Relaxed structures from a DFT study of Sb on Pb's site in PbTiO3 (P4mm)

They can include metastable forms and reference structures, such as a clean host or a free molecule. Learned potentials proposed many of the starting structures, and made any amorphous part.

A periodic cell (O36Pb11SbTi12, charge +3), relaxed in HSE06:
60
Lattice="7.6846 -3.8423 4.4826 3.8423 7.6846 -4.4826 -3.8423 7.6846 4.4826" pbc="T T T"
Sb 3.682 7.803 -4.002
O 3.772 5.946 -2.947
Ti 5.747 5.749 -2.344
O 1.906 5.807 -0.562
O 5.655 5.808 -0.627
O 1.858 9.686 -0.574
Pb -0.036 3.891 0.089
Pb 7.636 3.861 0.121
Pb 0.013 7.721 0.114
Pb 7.598 7.736 0.096
Pb 3.878 3.926 0.156
Pb 3.851 7.784 0.246
Pb -0.062 11.5 0.207
Pb 3.766 11.504 0.158
O 1.67 -0.009 1.524
O -0.064 1.819 1.598
O 9.686 3.898 1.604
O 5.827 -0.046 1.708
O 3.776 1.823 1.695
O 7.719 1.993 1.659
O 1.857 3.807 1.704
O 5.706 3.852 1.657
O 7.672 5.733 1.684
O -0.021 5.786 1.659
O 3.822 5.774 1.712
O 1.919 7.734 1.747
O 1.779 11.56 1.744
O 5.801 7.768 1.797
O 3.88 9.721 1.848
O -0.1 9.554 1.877
Ti 5.761 1.899 2.083
Ti 1.932 1.953 2.138
Ti 1.883 5.804 2.136
Ti 5.913 9.798 2.122
Ti 9.551 1.849 2.211
Ti 5.744 5.827 2.161
Ti 9.503 5.853 2.187
Ti 1.872 9.606 2.248
O 6.165 -2.308 3.803
O 5.787 1.898 3.793
O -1.985 5.805 3.797
O -2.62 8.904 3.794
O 6.443 10.316 3.769
O 1.897 1.863 3.854
O 1.88 5.841 3.853
O 5.77 5.767 3.871
O 1.899 9.596 3.964
Pb 3.881 3.838 4.366
Pb -0.039 7.602 4.582
Pb 3.788 7.654 4.582
O 1.944 3.883 5.948
O 3.845 1.934 5.96
O 5.716 3.818 5.985
O 3.837 5.746 5.959
O 5.764 -0.008 6.129
O -0.034 5.793 6.256
O 5.736 7.67 6.339
Ti 5.748 1.927 6.577
Ti 5.62 5.563 6.632
Ti 2 5.703 6.583

A periodic cell (O36Pb11SbTi12, charge +1), relaxed in HSE06:
60
Lattice="7.6846 -3.8423 4.4826 3.8423 7.6846 -4.4826 -3.8423 7.6846 4.4826" pbc="T T T"
Sb 3.841 7.685 -3.987
O 3.841 5.872 -2.894
Ti 5.818 5.716 -2.365
O 1.925 9.617 -0.651
O 1.962 1.943 -0.597
O 1.925 5.756 -0.648
O 5.764 5.755 -0.649
Pb 7.68 3.836 0.089
Pb -0.021 3.866 0.092
Pb 3.856 3.855 0.105
Pb -0.018 7.689 0.133
Pb 3.846 7.701 0.143
Pb 7.668 7.723 0.123
Pb -0.013 11.506 0.094
Pb 3.877 11.516 0.129
O 1.806 -0.002 1.593
O -0.003 1.81 1.591
O 9.717 3.842 1.586
O 5.787 0.009 1.673
O 3.829 1.883 1.685
O 7.697 1.958 1.687
O 1.88 3.834 1.685
O 5.74 3.834 1.655
O 7.688 5.721 1.683
O -0.002 5.774 1.673
O 3.828 5.751 1.667
O 1.922 7.686 1.679
O 5.761 7.675 1.676
O 0.001 9.595 1.674
O 3.838 9.617 1.679
O 1.887 11.538 1.687
Ti 5.762 1.921 2.131
Ti 9.557 1.87 2.12
Ti 1.97 1.974 2.111
Ti 1.91 5.775 2.135
Ti 5.742 5.753 2.133
Ti 9.551 5.814 2.119
Ti 1.917 9.595 2.138
Ti 5.77 9.612 2.166
O 1.924 1.921 3.829
O 5.767 1.915 3.849
O 5.754 5.763 3.85
O 5.753 -1.882 3.88
O -1.878 5.742 3.884
O 1.92 5.781 3.855
O 1.92 9.601 3.859
O 5.742 9.577 3.877
Pb 3.85 3.85 4.648
Pb 0.027 7.676 4.574
Pb 3.828 7.653 4.59
O 5.793 -0.009 6.172
O 3.848 1.901 6.177
O 5.768 3.843 6.183
O 1.915 3.853 6.18
O -0.004 5.801 6.181
O 3.858 5.783 6.178
O 5.801 7.696 6.175
Ti 5.767 1.938 6.655
Ti 5.773 5.75 6.658
Ti 1.949 5.772 6.652

A periodic cell (O36Pb11SbTi12, net moment 1 μB), relaxed in HSE06:
60
Lattice="7.6846 -3.8423 4.4826 3.8423 7.6846 -4.4826 -3.8423 7.6846 4.4826" pbc="T T T"
Sb 3.841 7.682 -3.973
O 3.824 5.857 -2.908
Ti 5.819 5.711 -2.377
O 1.902 5.761 -0.659
O 5.775 5.76 -0.658
O 1.92 9.618 -0.657
O 1.958 1.94 -0.607
Pb 3.823 3.832 0.15
Pb 7.678 3.838 0.076
Pb 0.005 3.857 0.118
Pb -0.019 7.678 0.131
Pb 3.86 7.704 0.138
Pb 7.654 7.744 0.104
Pb -0.013 11.514 0.082
Pb 3.899 11.497 0.109
O 1.794 -0.045 1.588
O -0.043 1.796 1.585
O 9.699 3.828 1.573
O 5.798 -0.006 1.664
O 3.9 1.904 1.663
O 7.699 1.947 1.654
O 1.904 3.906 1.664
O 5.778 3.852 1.654
O 7.696 5.734 1.668
O -0.012 5.793 1.671
O 3.85 5.782 1.674
O 1.918 7.697 1.654
O 5.777 7.677 1.668
O -0.006 9.599 1.661
O 3.829 9.616 1.672
O 1.88 11.531 1.674
Ti 5.744 1.923 2.124
Ti 9.547 1.865 2.108
Ti 1.916 5.757 2.13
Ti 5.751 5.755 2.125
Ti 9.555 5.819 2.105
Ti 1.911 9.589 2.125
Ti 5.773 9.612 2.122
Ti 1.938 1.94 2.203
O 5.768 5.768 3.846
O 1.928 9.589 3.846
O 5.74 9.572 3.838
O 5.752 -1.883 3.877
O 5.76 1.917 3.852
O -1.885 5.739 3.883
O 1.926 5.772 3.86
O 1.922 1.925 3.996
Pb 3.832 3.828 4.634
Pb 3.824 7.648 4.579
Pb 0.012 7.696 4.597
O 5.798 0.002 6.177
O 3.859 1.907 6.17
O 5.764 3.847 6.175
O 1.911 3.861 6.171
O 0 5.794 6.181
O 3.858 5.776 6.17
O 5.792 7.686 6.161
Ti 5.763 5.743 6.646
Ti 5.769 1.943 6.656
Ti 1.952 5.775 6.651

A periodic cell (O36Pb11SbTi12, charge +3), relaxed in DD-RSH-CAM:
60
Lattice="7.6846 -3.8423 4.4826 3.8423 7.6846 -4.4826 -3.8423 7.6846 4.4826" pbc="T T T"
Sb 3.691 7.8 -3.998
O 3.765 5.945 -2.938
Ti 5.737 5.753 -2.349
O 1.898 5.811 -0.571
O 5.658 5.805 -0.644
O 1.861 9.687 -0.604
Pb -0.041 3.909 0.104
Pb 7.622 3.864 0.145
Pb 0.013 7.726 0.132
Pb 7.588 7.746 0.107
Pb 3.882 3.94 0.16
Pb 3.768 11.494 0.176
Pb 3.861 7.797 0.263
Pb -0.072 11.463 0.253
O 1.665 -0.012 1.515
O -0.063 1.811 1.581
O 5.7 3.852 1.647
O 9.699 3.901 1.588
O 5.83 -0.051 1.695
O 3.775 1.825 1.683
O 7.714 1.997 1.668
O 1.861 3.81 1.695
O 7.672 5.727 1.685
O -0.02 5.792 1.653
O 3.826 5.782 1.697
O 1.919 7.74 1.74
O 1.781 11.555 1.746
O 5.803 7.771 1.795
O 3.883 9.719 1.845
O -0.109 9.552 1.874
Ti 5.752 1.898 2.074
Ti 1.934 1.955 2.123
Ti 1.887 5.804 2.121
Ti 5.938 9.818 2.144
Ti 9.547 1.847 2.21
Ti 5.747 5.828 2.155
Ti 9.506 5.851 2.172
Ti 1.871 9.605 2.256
O 6.131 -2.273 3.797
O 1.912 1.869 3.828
O 5.765 1.903 3.773
O -1.964 5.787 3.786
O 1.897 5.834 3.827
O -2.651 8.87 3.799
O 6.486 10.35 3.775
O 5.752 5.755 3.855
O 1.901 9.598 3.961
Pb 3.885 3.842 4.367
Pb -0.018 7.587 4.598
Pb 3.798 7.645 4.607
O 3.843 1.938 5.974
O 5.716 3.818 6.002
O 1.944 3.878 5.964
O 3.839 5.745 5.976
O 5.767 -0.006 6.128
O -0.039 5.796 6.244
O 5.729 7.672 6.35
Ti 5.758 1.916 6.58
Ti 1.996 5.703 6.59
Ti 5.6 5.539 6.654

A periodic cell (O36Pb11SbTi12, charge +1), relaxed in DD-RSH-CAM:
60
Lattice="7.6846 -3.8423 4.4826 3.8423 7.6846 -4.4826 -3.8423 7.6846 4.4826" pbc="T T T"
Sb 3.843 7.684 -3.94
O 3.841 5.873 -2.886
Ti 5.82 5.715 -2.369
O 5.769 5.748 -0.664
O 1.918 5.75 -0.662
O 1.919 9.622 -0.664
O 1.963 1.943 -0.609
Pb 7.679 3.839 0.1
Pb -0.02 3.865 0.104
Pb 3.856 3.862 0.112
Pb -0.017 7.686 0.15
Pb 3.846 7.697 0.149
Pb 7.663 7.723 0.135
Pb -0.012 11.509 0.105
Pb 3.878 11.513 0.136
O 1.807 -0.001 1.601
O -0.002 1.809 1.598
O 9.716 3.843 1.595
O 5.782 0.008 1.669
O 3.831 1.886 1.682
O 7.697 1.955 1.685
O 1.886 3.834 1.684
O 5.742 3.835 1.655
O 7.69 5.726 1.684
O -0.003 5.771 1.672
O 3.83 5.754 1.667
O 1.924 7.687 1.679
O 5.759 7.679 1.674
O 0.001 9.597 1.673
O 3.839 9.614 1.677
O 1.891 11.537 1.686
Ti 5.762 1.92 2.129
Ti 9.557 1.868 2.118
Ti 1.971 1.975 2.108
Ti 1.911 5.774 2.131
Ti 5.744 5.755 2.128
Ti 9.552 5.817 2.117
Ti 1.917 9.596 2.136
Ti 5.77 9.613 2.171
O 1.929 1.925 3.814
O 5.768 1.912 3.834
O 1.921 5.783 3.84
O 5.756 5.763 3.834
O 1.92 9.601 3.845
O 5.752 -1.881 3.869
O -1.879 5.741 3.873
O 5.74 9.577 3.868
Pb 0.023 7.674 4.58
Pb 3.828 7.65 4.602
Pb 3.851 3.849 4.67
O 5.79 -0.008 6.169
O 3.847 1.902 6.177
O 5.769 3.843 6.183
O 1.912 3.852 6.18
O -0.003 5.797 6.176
O 3.855 5.782 6.178
O 5.798 7.695 6.173
Ti 5.766 1.938 6.657
Ti 5.771 5.75 6.659
Ti 1.947 5.77 6.654

A periodic cell (O36Pb11SbTi12, net moment 1 μB), relaxed in DD-RSH-CAM:
60
Lattice="7.6846 -3.8423 4.4826 3.8423 7.6846 -4.4826 -3.8423 7.6846 4.4826" pbc="T T T"
Sb 3.839 7.681 -3.953
O 3.821 5.86 -2.904
Ti 5.82 5.709 -2.378
O 1.893 5.759 -0.675
O 5.781 5.759 -0.673
O 1.916 9.62 -0.672
O 1.961 1.945 -0.62
Pb 7.673 3.838 0.084
Pb 0.008 3.861 0.132
Pb -0.021 7.679 0.146
Pb 7.655 7.746 0.119
Pb -0.016 11.511 0.094
Pb 3.902 11.498 0.125
Pb 3.82 3.829 0.162
Pb 3.862 7.703 0.153
O 1.787 -0.049 1.593
O -0.047 1.79 1.591
O 9.701 3.826 1.575
O 5.799 -0.005 1.664
O 3.906 1.905 1.655
O 7.698 1.946 1.65
O 1.905 3.913 1.658
O 5.778 3.851 1.655
O 7.696 5.734 1.668
O -0.011 5.794 1.673
O 3.85 5.782 1.676
O 1.919 7.697 1.654
O 5.777 7.674 1.663
O -0.006 9.599 1.661
O 3.826 9.614 1.664
O 1.882 11.531 1.671
Ti 5.75 1.923 2.121
Ti 9.547 1.864 2.105
Ti 1.917 5.762 2.13
Ti 5.753 5.754 2.125
Ti 9.553 5.819 2.104
Ti 1.91 9.592 2.122
Ti 5.771 9.611 2.11
Ti 1.938 1.94 2.214
O 5.761 1.918 3.836
O 1.928 5.774 3.846
O 5.771 5.769 3.833
O 1.931 9.588 3.83
O 5.735 9.567 3.814
O 5.746 -1.882 3.866
O -1.885 5.734 3.873
O 1.925 1.925 4.006
Pb 3.823 7.647 4.591
Pb 0.016 7.702 4.609
Pb 3.832 3.828 4.656
O 5.798 0.001 6.178
O 3.861 1.907 6.168
O 5.765 3.848 6.179
O 1.912 3.863 6.169
O -0.001 5.795 6.179
O 3.858 5.776 6.174
O 5.789 7.686 6.158
Ti 5.764 5.746 6.646
Ti 5.77 1.942 6.659
Ti 1.949 5.775 6.652

A periodic cell (O36Pb11SbTi12, charge +3), relaxed in r2SCAN:
60
Lattice="7.6846 -3.8423 4.4826 3.8423 7.6846 -4.4826 -3.8423 7.6846 4.4826" pbc="T T T"
Sb 3.69 7.8 -4.01
O 3.772 5.941 -2.932
Ti 5.744 5.756 -2.334
O 5.663 5.801 -0.58
O 1.899 5.799 -0.51
O 1.853 9.688 -0.538
Pb -0.048 3.888 0.066
Pb 3.875 3.918 0.126
Pb 7.641 3.858 0.093
Pb 0.002 7.713 0.082
Pb 7.618 7.733 0.052
Pb 3.764 11.515 0.115
Pb 3.849 7.779 0.201
Pb -0.068 11.485 0.194
O 1.676 -0.007 1.533
O -0.061 1.816 1.606
O 9.691 3.888 1.61
O 5.831 -0.044 1.703
O 3.773 1.823 1.695
O 7.719 1.995 1.66
O 1.854 3.807 1.711
O 5.698 3.849 1.659
O 7.681 5.722 1.677
O -0.031 5.791 1.665
O 3.824 5.776 1.711
O 1.915 7.732 1.735
O 1.789 11.567 1.747
O 5.794 7.761 1.794
O 3.867 9.71 1.842
O -0.099 9.558 1.873
Ti 5.757 1.905 2.065
Ti 1.882 5.799 2.114
Ti 5.75 5.824 2.146
Ti 5.915 9.795 2.104
Ti 9.551 1.85 2.221
Ti 1.929 1.951 2.152
Ti 9.51 5.842 2.19
Ti 1.876 9.61 2.233
O 6.135 -2.279 3.826
O 5.786 1.892 3.815
O -1.98 5.803 3.84
O -2.614 8.915 3.825
O 6.438 10.306 3.789
O 1.906 1.861 3.907
O 1.879 5.85 3.872
O 5.773 5.769 3.901
O 1.901 9.599 3.994
Pb 3.89 3.848 4.335
Pb -0.025 7.61 4.547
Pb 3.788 7.652 4.543
O 1.938 3.883 5.939
O 3.854 1.929 5.962
O 5.715 3.817 5.994
O 3.839 5.753 5.955
O 5.763 -0.01 6.139
O -0.032 5.802 6.259
O 5.738 7.674 6.355
Ti 5.753 1.922 6.575
Ti 5.62 5.575 6.629
Ti 1.988 5.713 6.565
